Crystal record: CoNi4Fe3 (Cmm2)

CoNi4Fe3 was derived from CoNi4Cu3 (Cmm2; itself made from Cu by substitution) by replacing Cu by Fe.

How was it computed?
PBEsol: plane-wave DFT (VASP), gave the structure
PET-OMat-S: machine-learned potential, relaxed for itself
r2SCAN: meta-GGA DFT (VASP), at the PBEsol geometry

Computing times, on virtual CPUs of a shared Intel Xeon server
Method | k-points | One run
PBEsol (VASP) | 9×9×8 | not given
r2SCAN (VASP) | 9×9×8 | not given
PET-OMat-S | n/a | under 1 s on 1 CPU
PBEsol+DMFT (w2dynamics) | 10×10×8 | 16 min on 16 CPUs
One run is the wall time to compute the 8-atom cell from scratch, at fixed geometry with those k-points, plus any analysis of its bands, orbitals and charges, which differs between methods. DMFT's k-points and times are for primitive cells, which can have fewer atoms, and one run covers its bands and all the iterations of its loop.

The density of states is a broadened average over interpolated bands, and can be 20% or more from the value at the Fermi level itself. Bulk CoNi4Fe3 was computed with parallel spins. At its relaxed geometry under PBEsol, one antiparallel start ends about 80 meV per magnetic atom higher, and no other order was tried.

Where are the atoms?
The crystal is orthorhombic (Cmm2). Its primitive cell in POSCAR format:
CoNi4Fe3
1.0
2.4581 -3.4901 0
2.4581 3.4901 0
0 0 4.989
Co Ni Fe
1 4 3
Direct
0 0 0.7641
0 0.5 0.0009
0.5 0.5 0.7395
0.5 0 0.0009
0 0 0.2517
0.5 0.5 0.2336
0 0.5 0.5047
0.5 0 0.5047

What is known of its stability?
At 0 K, PET-OMat-S finds no imaginary vibration in a supercell of 64 atoms.

What does the calculation predict?
Property | Method and value
Formation energy (eV/atom) | PBEsol gives −0.011, PET-OMat-S gives −0.015
Spin moment per atom (μB) | PBEsol gives 1.46, r2SCAN gives 1.60
Volume per atom (Å³) | PBEsol gives 10.70, PET-OMat-S gives 11.15
Bulk modulus (GPa) | PET-OMat-S gives 173
Density of states at E_F (states/eV per atom) | PBEsol gives 0.84, r2SCAN gives 0.73

It has no band gap in PBEsol, and the states at the Fermi level are mainly Ni d and Fe d. Dynamical mean-field theory (PBEsol+DMFT in w2dynamics; U = 7.3 eV and J = 0.88 eV on Co d; U = 6.6 eV and J = 0.82 eV on Fe d; U = 8.5 eV and J = 0.93 eV on Ni d) describes the paramagnet at 600 K. Such results depend on U and J. The paramagnet is a bad metal, in which d electrons of Fe scatter too strongly to form quasiparticles, so it has no mass enhancement. It has unscreened d moments of up to 2.1 μB.